Relaxed structures: Y3ZrO

In Y3ZrO, every Zr atom was replaced by Ti or Hf. Each began in the structure of Y3ZrO, and the atoms and the lattice relaxed within its symmetry.

Y3ZrO (Pm-3m), relaxed in PBEsol (GPAW):
{"group": "Pm-3m", "cell": {"a": 4.766}, "sites": [["O", "1b", 0.5, 0.5, 0.5], ["Y", "3c", 0, 0.5, 0.5], ["Zr", "1a", 0, 0, 0]]}

Y3ZrO (Pm-3m), relaxed in AM05 (VASP):
{"group": "Pm-3m", "cell": {"a": 4.776}, "sites": [["O", "1b", 0.5, 0.5, 0.5], ["Y", "3c", 0, 0.5, 0.5], ["Zr", "1a", 0, 0, 0]]}

Y3ZrO (Pm-3m), relaxed in LAK (VASP):
{"group": "Pm-3m", "cell": {"a": 4.928}, "sites": [["O", "1b", 0.5, 0.5, 0.5], ["Y", "3c", 0, 0.5, 0.5], ["Zr", "1a", 0, 0, 0]]}

Y3ZrO (Pm-3m), relaxed in MS-PBEl (VASP):
{"group": "Pm-3m", "cell": {"a": 4.859}, "sites": [["O", "1b", 0.5, 0.5, 0.5], ["Y", "3c", 0, 0.5, 0.5], ["Zr", "1a", 0, 0, 0]]}

Y3ZrO (Pm-3m), relaxed in HSE06 (VASP):
{"group": "Pm-3m", "cell": {"a": 4.839}, "sites": [["O", "1b", 0.5, 0.5, 0.5], ["Y", "3c", 0, 0.5, 0.5], ["Zr", "1a", 0, 0, 0]]}

Y3ZrO (Pm-3m), relaxed in LDA (SIESTA):
{"group": "Pm-3m", "cell": {"a": 4.725}, "sites": [["O", "1b", 0.5, 0.5, 0.5], ["Y", "3c", 0, 0.5, 0.5], ["Zr", "1a", 0, 0, 0]]}

Y3TiO (Pm-3m), spin-polarized, relaxed in AM05 (VASP):
{"group": "Pm-3m", "cell": {"a": 4.72}, "sites": [["O", "1b", 0.5, 0.5, 0.5], ["Ti", "1a", 0, 0, 0], ["Y", "3c", 0, 0.5, 0.5]]}

Y3TiO (Pm-3m), spin-polarized, relaxed in LAK (VASP):
{"group": "Pm-3m", "cell": {"a": 4.897}, "sites": [["O", "1b", 0.5, 0.5, 0.5], ["Ti", "1a", 0, 0, 0], ["Y", "3c", 0, 0.5, 0.5]]}

Y3TiO (Pm-3m), spin-polarized, relaxed in MS-PBEl (VASP):
{"group": "Pm-3m", "cell": {"a": 4.846}, "sites": [["O", "1b", 0.5, 0.5, 0.5], ["Ti", "1a", 0, 0, 0], ["Y", "3c", 0, 0.5, 0.5]]}

Y3HfO (Pm-3m), relaxed in AM05 (VASP):
{"group": "Pm-3m", "cell": {"a": 4.76}, "sites": [["Hf", "1a", 0, 0, 0], ["O", "1b", 0.5, 0.5, 0.5], ["Y", "3c", 0, 0.5, 0.5]]}

Y3HfO (Pm-3m), relaxed in LAK (VASP):
{"group": "Pm-3m", "cell": {"a": 4.907}, "sites": [["Hf", "1a", 0, 0, 0], ["O", "1b", 0.5, 0.5, 0.5], ["Y", "3c", 0, 0.5, 0.5]]}

Y3HfO (Pm-3m), relaxed in MS-PBEl (VASP):
{"group": "Pm-3m", "cell": {"a": 4.836}, "sites": [["Hf", "1a", 0, 0, 0], ["O", "1b", 0.5, 0.5, 0.5], ["Y", "3c", 0, 0.5, 0.5]]}

Y3HfO (Pm-3m), relaxed in HSE06 (VASP):
{"group": "Pm-3m", "cell": {"a": 4.826}, "sites": [["Hf", "1a", 0, 0, 0], ["O", "1b", 0.5, 0.5, 0.5], ["Y", "3c", 0, 0.5, 0.5]]}

Y3TiO (Pm-3m), held on the lattice of Y3ZrO, spin-polarized, relaxed in r2SCAN (VASP):
{"group": "Pm-3m", "cell": {"a": 4.844}, "sites": [["O", "1b", 0.5, 0.5, 0.5], ["Ti", "1a", 0, 0, 0], ["Y", "3c", 0, 0.5, 0.5]]}

Y3TiO (Pm-3m), held on the lattice of Y3ZrO, spin-polarized, relaxed in PBEsol (GPAW):
{"group": "Pm-3m", "cell": {"a": 4.766}, "sites": [["O", "1b", 0.5, 0.5, 0.5], ["Ti", "1a", 0, 0, 0], ["Y", "3c", 0, 0.5, 0.5]]}

Y3TiO (Pm-3m), held on the lattice of Y3ZrO, spin-polarized, relaxed in AM05 (VASP):
{"group": "Pm-3m", "cell": {"a": 4.776}, "sites": [["O", "1b", 0.5, 0.5, 0.5], ["Ti", "1a", 0, 0, 0], ["Y", "3c", 0, 0.5, 0.5]]}

Y3TiO (Pm-3m), held on the lattice of Y3ZrO, spin-polarized, relaxed in LAK (VASP):
{"group": "Pm-3m", "cell": {"a": 4.928}, "sites": [["O", "1b", 0.5, 0.5, 0.5], ["Ti", "1a", 0, 0, 0], ["Y", "3c", 0, 0.5, 0.5]]}

Y3TiO (Pm-3m), held on the lattice of Y3ZrO, spin-polarized, relaxed in MS-PBEl (VASP):
{"group": "Pm-3m", "cell": {"a": 4.859}, "sites": [["O", "1b", 0.5, 0.5, 0.5], ["Ti", "1a", 0, 0, 0], ["Y", "3c", 0, 0.5, 0.5]]}
